Orthorhombic Sc2Ga3AlN6 from first principles

The starting structure is that of ScN (Fm-3m), with 1/2 of the Sc replaced by Ga and 1/6 of the Sc replaced by Al in one ordered arrangement.

HSE06: hybrid DFT (our DFT code), gave the structure
r2SCAN: meta-GGA DFT (our DFT code), relaxed for itself
PET-OMAD-S: machine-learned potential, relaxed for itself

Computing times, on virtual CPUs of a shared AMD EPYC server
Method | k-points | One run
HSE06 (our DFT code) | 7×7×6 | 62 s on 4 CPUs
HSE06 (VASP) | 4×4×4 | not given
r2SCAN (our DFT code) | 7×7×6 | 49 s on 1 CPU
SCAN (VASP) | 7×7×6 | not given
DD-PBE0 (VASP) | 4×4×4 | not given
PET-OMAD-S | n/a | under 1 s on 1 CPU
One run is the wall time to compute the 12-atom cell from scratch, at fixed geometry with those k-points, plus any analysis of its bands, orbitals and charges, which differs between methods. One run of DD-PBE0 (VASP) leaves out the run for its permittivity. Semilocal runs correct the energies, forces and stresses of HSE06 (VASP) for a coarse k-mesh, and a single run's time leaves them out.

Property | Method and value
Band gap (eV) | HSE06 gives 1.75, r2SCAN gives 0.98
Formation energy (eV/atom) | HSE06 gives −0.862, r2SCAN gives −0.954, PET-OMAD-S gives −0.927
Volume per atom (Å³) | HSE06 gives 9.92, r2SCAN gives 9.99, PET-OMAD-S gives 9.95
Bulk modulus (GPa) | PET-OMAD-S gives 214
Harmonic-mean electron mass (m_e) | r2SCAN gives 0.274
Harmonic-mean hole mass (m_e) | r2SCAN gives 0.41

In HSE06 the gap is indirect; the valence edge is mainly N p; the conduction edge is mainly Ga s. Local-orbital LDA in the program SIESTA disagrees on the band gap, giving 0.23 eV. LDA in the program VASP disagrees on the band gap, giving 0.34 eV.

At 0 K, PBEsol in our DFT code finds no imaginary vibration at the zone centre.

The crystal is orthorhombic (Cmmm). Its primitive cell in fractional coordinates:
a, b, c = 6.745, 6.745, 4.311 Å; α, β, γ = 90°, 90°, 142.61°
N 0.6623 0.3377 0.5
N 0.1619 0.8381 0
N 0.3377 0.6623 0.5
N 0.5 0.5 0
N 0.8381 0.1619 0
N 0 0 0.5
Al 0 0 0
Sc 0.8353 0.1647 0.5
Sc 0.1647 0.8353 0.5
Ga 0.5 0.5 0.5
Ga 0.6643 0.3357 0
Ga 0.3357 0.6643 0

Sc has 6 N at 2.10 to 2.21 Å; Al has 6 N at 2.07 to 2.16 Å; Ga has 6 N at 2.07 to 2.22 Å.